Tetragonal AgTlClBr from first principles

The starting structure is that of TlBr (Fm-3m), with 1/2 of the Br replaced by Cl and 1/2 of the Tl replaced by Ag in one ordered arrangement.

Structure relaxed by PBE in the program GPAW. Also run on that structure: the hybrid HSEsol (VASP). Relaxed separately: the machine-learned potential PET-MAD-S 1.6.

Computing times, on virtual CPUs of a shared server
Method | k-points | One run
PBE (GPAW) | 8×8×6 | 3.9 min on 2 CPUs
LAK (VASP) | 8×8×6 | not given
HSEsol (VASP) | 4×4×3 | not given
PET-MAD-S 1.6 | n/a | under 1 s on 1 CPU
One run is the wall time to compute the 4-atom cell from scratch, at fixed geometry with those k-points, plus any analysis of its bands, orbitals and charges, which differs between methods.

A machine-learned potential finds that this structure, once disturbed, distorts and gains at least 128 meV per atom. The HSEsol k-mesh misses a band edge, which was reached by a step of 0.30 eV along the PBE bands. Spin-orbit coupling is left out of the properties listed below, though the crystal holds Tl. The formation energy's elemental references include the Br2 molecule.

{"space_group": "P4/mmm (No. 123)", "abc_angstrom": [4.539, 4.539, 5.984], "angles": [90, 90, 90], "sites": [["Cl", "1c", 0.5, 0.5, 0], ["Br", "1b", 0, 0, 0.5], ["Ag", "1a", 0, 0, 0], ["Tl", "1d", 0.5, 0.5, 0.5]]}

Tl has 4 Br at 3.21 and 2 Cl at 2.99 Å; Ag has 2 Br at 2.99 and 4 Cl at 3.21 Å.

Band gap (eV): PBE gives 0.11, HSEsol gives 0.97
Formation energy (eV/atom): PBE gives −0.575, PET-MAD-S 1.6 gives −0.724
Volume per atom (Å³): PBE gives 30.82, PET-MAD-S 1.6 gives 29.20
Bulk modulus (GPa): PET-MAD-S 1.6 gives 28

Local-orbital LDA in the program SIESTA disagrees on the volume per atom, giving 26.58 Å³.

At 0 K, PET-MAD-S 1.6 finds it unstable, with imaginary vibration at the zone centre (down to 94i cm⁻¹).